Relaxed structures: CdP4

In CdP4, every Cd atom was replaced by Ru or Os. Each began in the structure of CdP4, and the atoms and the lattice relaxed within its symmetry.

CdP4 (P21/c), relaxed in PBEsol (VASP):
{"group": "P2_1/c", "cell": {"a": 5.233, "b": 5.118, "c": 7.6, "beta": 99.17}, "sites": [["Cd", "2a", 0, 0, 0], ["P", "4e", 0.2592, 0.211, 0.7531], ["P", "4e", 0.3961, 0.6056, 0.0988]]}

CdP4 (P21/c), relaxed in LDA (GPAW):
{"group": "P2_1/c", "cell": {"a": 5.174, "b": 5.076, "c": 7.542, "beta": 99.46}, "sites": [["Cd", "2a", 0, 0, 0], ["P", "4e", 0.2561, 0.2094, 0.7529], ["P", "4e", 0.3948, 0.6079, 0.0979]]}

RuP4 (P21/c), relaxed in PBEsol (VASP):
{"group": "P2_1/c", "cell": {"a": 4.663, "b": 4.658, "c": 7.084, "beta": 99.43}, "sites": [["P", "4e", 0.2125, 0.1915, 0.7482], ["P", "4e", 0.3779, 0.652, 0.0877], ["Ru", "2a", 0, 0, 0]]}

RuP4 (P21/c), relaxed in LDA (GPAW):
{"group": "P2_1/c", "cell": {"a": 4.644, "b": 4.638, "c": 7.05, "beta": 99.47}, "sites": [["P", "4e", 0.2121, 0.1912, 0.7481], ["P", "4e", 0.3775, 0.6527, 0.0875], ["Ru", "2a", 0, 0, 0]]}

OsP4 (P21/c), relaxed in PBEsol (VASP):
{"group": "P2_1/c", "cell": {"a": 4.681, "b": 4.672, "c": 7.101, "beta": 99.54}, "sites": [["Os", "2a", 0, 0, 0], ["P", "4e", 0.2146, 0.1906, 0.7483], ["P", "4e", 0.3772, 0.6532, 0.0883]]}

OsP4 (P21/c), relaxed in LDA (GPAW):
{"group": "P2_1/c", "cell": {"a": 4.656, "b": 4.648, "c": 7.059, "beta": 99.59}, "sites": [["Os", "2a", 0, 0, 0], ["P", "4e", 0.2137, 0.1903, 0.7482], ["P", "4e", 0.3765, 0.6541, 0.088]]}

RuP4 (P21/c), held on the lattice of CdP4, relaxed in PBEsol (VASP):
{"group": "P2_1/c", "cell": {"a": 5.233, "b": 5.118, "c": 7.6, "beta": 99.17}, "sites": [["P", "4e", 0.2173, 0.1948, 0.75], ["P", "4e", 0.3886, 0.6369, 0.0953], ["Ru", "2a", 0, 0, 0]]}

RuP4 (P21/c), held on the lattice of CdP4, relaxed in LDA (GPAW):
{"group": "P2_1/c", "cell": {"a": 5.174, "b": 5.076, "c": 7.543, "beta": 99.44}, "sites": [["P", "4e", 0.216, 0.1931, 0.75], ["P", "4e", 0.3852, 0.6409, 0.0946], ["Ru", "2a", 0, 0, 0]]}
